Relaxed structures: MgSiAs2

Shear strain was applied to MgSiAs2 between [001] and [100]. The strain is the decrease of the right angle between them, in hundredths of a radian. Only the atoms relaxed in the strained cells.

MgSiAs2 (I-42d), +1.8% shear strain between [001] and [100], relaxed in r2SCAN (our DFT code):
{"group": "C2", "cell": {"a": 12.127, "b": 5.916, "c": 5.917, "beta": 118.17}, "sites": [["As", "2a", 0, 0.4102, 0], ["As", "2b", 0, 0.8369, 0.5], ["As", "4c", 0.2491, 0.8739, 0.2125], ["Mg", "4c", 0.125, 0.1271, 0.376], ["Si", "4c", 0.125, 0.6255, 0.8743]]}

MgSiAs2 (I-42d), +1.8% shear strain between [001] and [100], relaxed in PBEsol (our DFT code):
{"group": "C2", "cell": {"a": 12.048, "b": 5.932, "c": 5.932, "beta": 118.46}, "sites": [["As", "2a", 0, 0.4102, 0], ["As", "2b", 0, 0.8366, 0.5], ["As", "4c", 0.2489, 0.8739, 0.2122], ["Mg", "4c", 0.125, 0.1273, 0.3762], ["Si", "4c", 0.125, 0.6254, 0.8742]]}

MgSiAs2 (I-42d), +1.8% shear strain between [001] and [100], relaxed in SCAN (VASP):
{"group": "C2", "cell": {"a": 12.113, "b": 5.902, "c": 5.902, "beta": 118.13}, "sites": [["As", "2a", 0, 0.4096, 0], ["As", "2b", 0, 0.8373, 0.5], ["As", "4c", 0.249, 0.8739, 0.2129], ["Mg", "4c", 0.125, 0.1271, 0.3761], ["Si", "4c", 0.125, 0.6255, 0.8743]]}

MgSiAs2 (I-42d), +3.6% shear strain between [001] and [100], relaxed in r2SCAN (our DFT code):
{"group": "C2", "cell": {"a": 12.034, "b": 5.916, "c": 5.917, "beta": 117.37}, "sites": [["As", "2a", 0, 0.4088, 0], ["As", "2b", 0, 0.8355, 0.5], ["As", "4c", 0.2483, 0.8727, 0.2117], ["Mg", "4c", 0.125, 0.1292, 0.3769], ["Si", "4c", 0.125, 0.6259, 0.8736]]}

MgSiAs2 (I-42d), +3.6% shear strain between [001] and [100], relaxed in PBEsol (our DFT code):
{"group": "C2", "cell": {"a": 11.955, "b": 5.932, "c": 5.933, "beta": 117.67}, "sites": [["As", "2a", 0, 0.4085, 0], ["As", "2b", 0, 0.8349, 0.5], ["As", "4c", 0.2479, 0.8729, 0.2112], ["Mg", "4c", 0.125, 0.1296, 0.3775], ["Si", "4c", 0.125, 0.6258, 0.8735]]}

MgSiAs2 (I-42d), +3.6% shear strain between [001] and [100], relaxed in SCAN (VASP):
{"group": "C2", "cell": {"a": 12.021, "b": 5.902, "c": 5.903, "beta": 117.33}, "sites": [["As", "2a", 0, 0.4082, 0], ["As", "2b", 0, 0.8359, 0.5], ["As", "4c", 0.2482, 0.8728, 0.2122], ["Mg", "4c", 0.125, 0.1292, 0.377], ["Si", "4c", 0.125, 0.626, 0.8737]]}

MgSiAs2 (I-42d), +5.4% shear strain between [001] and [100], relaxed in r2SCAN (our DFT code):
{"group": "C2", "cell": {"a": 11.941, "b": 5.916, "c": 5.918, "beta": 116.57}, "sites": [["As", "2a", 0, 0.4073, 0], ["As", "2b", 0, 0.8341, 0.5], ["As", "4c", 0.2474, 0.8716, 0.211], ["Mg", "4c", 0.125, 0.1313, 0.3778], ["Si", "4c", 0.1251, 0.6264, 0.8729]]}

MgSiAs2 (I-42d), +5.4% shear strain between [001] and [100], relaxed in PBEsol (our DFT code):
{"group": "C2", "cell": {"a": 11.863, "b": 5.932, "c": 5.934, "beta": 116.88}, "sites": [["As", "2a", 0, 0.4069, 0], ["As", "2b", 0, 0.8333, 0.5], ["As", "4c", 0.2468, 0.8718, 0.2103], ["Mg", "4c", 0.125, 0.1319, 0.3787], ["Si", "4c", 0.125, 0.6262, 0.8728]]}

MgSiAs2 (I-42d), +5.4% shear strain between [001] and [100], relaxed in SCAN (VASP):
{"group": "C2", "cell": {"a": 11.928, "b": 5.902, "c": 5.904, "beta": 116.53}, "sites": [["As", "2a", 0, 0.4067, 0], ["As", "2b", 0, 0.8344, 0.5], ["As", "4c", 0.2473, 0.8717, 0.2115], ["Mg", "4c", 0.125, 0.1313, 0.378], ["Si", "4c", 0.1251, 0.6265, 0.8731]]}
